Relaxed structures: WMoSi4

The outermost plane of Si on both faces of a (010) film of WMoSi4 was replaced by Al, Ge or As. The film has 12 atoms in its cell. They relaxed, at the in-plane lattice that an earlier step gave it.

A (010) film of WMoSi4, about 8 Å thick ({001} on the underlying tetragonal axes), relaxed in PBE (Quantum ESPRESSO):
12
Lattice="4.5618 0 0 0 4.5621 0 0 0 19.5382" pbc="T T F"
Si 0 0 6.619
Si 2.281 2.281 6.596
W 2.281 0 7.826
Mo 0 2.281 7.849
Si 0 0 9.14
Si 2.281 2.281 9.129
Si 2.281 0 10.409
Si 0 2.281 10.398
Mo 0 0 11.689
W 2.281 2.281 11.712
Si 2.281 0 12.942
Si 0 2.281 12.92

A (010) film of WMoSi4, about 8 Å thick ({001} on the underlying tetragonal axes), with Al for the outermost Si, relaxed in PBE (Quantum ESPRESSO):
12
Lattice="4.5618 0 0 0 4.5621 0 0 0 19.3537" pbc="T T F"
Al 0 0 6.375
Al 2.281 2.281 6.366
W 2.281 0 7.738
Mo 0 2.281 7.775
Si 0 0 9.009
Si 2.281 2.281 9.005
Si 2.281 0 10.349
Si 0 2.281 10.344
Mo 0 0 11.579
W 2.281 2.281 11.615
Al 2.281 0 12.988
Al 0 2.281 12.978

A (010) film of WMoSi4, about 8 Å thick ({001} on the underlying tetragonal axes), with Ge for the outermost Si, relaxed in PBE (Quantum ESPRESSO):
12
Lattice="4.5618 0 0 0 4.5621 0 0 0 19.3537" pbc="T T F"
Ge 0 0 6.297
Ge 2.281 2.281 6.305
W 2.281 0 7.764
Mo 0 2.281 7.772
Si 0 0 9.01
Si 2.281 2.281 9.006
Si 2.281 0 10.347
Si 0 2.281 10.344
Mo 0 0 11.582
W 2.281 2.281 11.589
Ge 2.281 0 13.049
Ge 0 2.281 13.056

A (010) film of WMoSi4, about 8 Å thick ({001} on the underlying tetragonal axes), with As for the outermost Si, relaxed in PBE (Quantum ESPRESSO):
12
Lattice="4.5618 0 0 0 4.5621 0 0 0 19.3537" pbc="T T F"
As 0 0 6.257
As 2.281 2.281 6.259
W 2.281 0 7.74
Mo 0 2.281 7.741
Si 0 0 9.019
Si 2.281 2.281 9.018
Si 2.281 0 10.336
Si 0 2.281 10.335
Mo 0 0 11.613
W 2.281 2.281 11.614
As 2.281 0 13.095
As 0 2.281 13.097
